Magnetic moments of Li2CrF5 (C2/c)

The starting structure is that of Li2FeF5 (C2/c), with Fe replaced by Cr.

VASP relaxed the atoms and the lattice in PBE+U, with PBE PAW potentials (Li_sv, F, Cr_pv), a 520 eV cutoff, Gaussian smearing of 0.05 eV, U = 3.7 eV on Cr d and 5×5×4 k-points along the computed cell's own vectors. r2SCAN was run once at that geometry, with no U, from the same starting spins. Its potential for Cr has the 3p shell in the core. The spins are collinear and spin–orbit coupling is left out, so no moment has an orbital part. An atom's moment is the part within a sphere round it, so the atoms' moments needn't add up to the cell's. In a test, such moments on V to Ni lay typically 0.2 to 0.4 μB from measured ordered moments. In a test, a search of spin orders like the one below ended with antiparallel spins for three in four known antiferromagnets, and with parallel ones for seven in eight ferromagnets.

Computing times, on virtual CPUs of a shared Intel Xeon server
Method | k-points | Work | Runs | Total CPU time
PBE+U (VASP) | 5×5×4 | 1 cell of 16 atoms, relaxed | 3 | 57 min
r2SCAN (VASP) | 5×5×4 | 1 cell of 16 atoms, fixed geometry | 1 | 52 min
A total includes any relaxation, mostly from another method's geometry, and further runs for band edges, spin states, other properties or references, whose cells and meshes can differ.

The PBE+U formation energy is against the pure elements, each relaxed by the same method but with no U on Cr. It includes the fitted corrections of Wang et al. (2021) that the Materials Project uses: −0.462 eV for each F and −1.999 eV for each Cr. In a test on known compounds, such values lay typically 0.05 eV per atom from measured enthalpies, and over 0.18 in one case of ten. It doesn't show whether the crystal is stable against other compounds.

Property | Method and value
Net spin moment of the 16-atom cell | PBE+U gives 6.00 μB, r2SCAN gives 6.00 μB
Formation energy | PBE+U gives −3.145 eV/atom
Volume | PBE+U gives 10.94 Å³ per atom

In PBE+U the state given has parallel spins, and a gap at the computed k-points. Its spins started with sizes of 4 μB on Cr. The crystal was first relaxed from a start with parallel spins, and one other pattern of signs was then tried at that geometry. The first state is the one given. The other had antiparallel spins that cancel, and lay 2 meV per atom of Cr above it. So small a difference leaves the true order open. The relaxation kept the symmetry of the atoms and their starting spins. Any distortions of under 0.02 Å were then averaged out.

The crystal is monoclinic, C2/c (No. 15), with a = 10.208 Å, b = 5.160 Å, c = 7.153 Å, β = 111.7°. These and the sites are of the conventional cell, and the computed one has 16 atoms.

Element | Site | Position | Spin moment in PBE+U (μB) | Spin moment in r2SCAN (μB)
Li | 8f | 0.3597, 0.0255, 0.2672 | 0.00 | 0.00
F | 8f | 0.4191, 0.1770, 0.0462 | 0.00 | 0.01
F | 8f | 0.1838, 0.1441, 0.6466 | 0.00 | 0.02
F | 4e | 0, 0.1686, 1/4 | −0.01 | 0.00
Cr | 4a | 0, 0, 0 | 2.91 | 2.87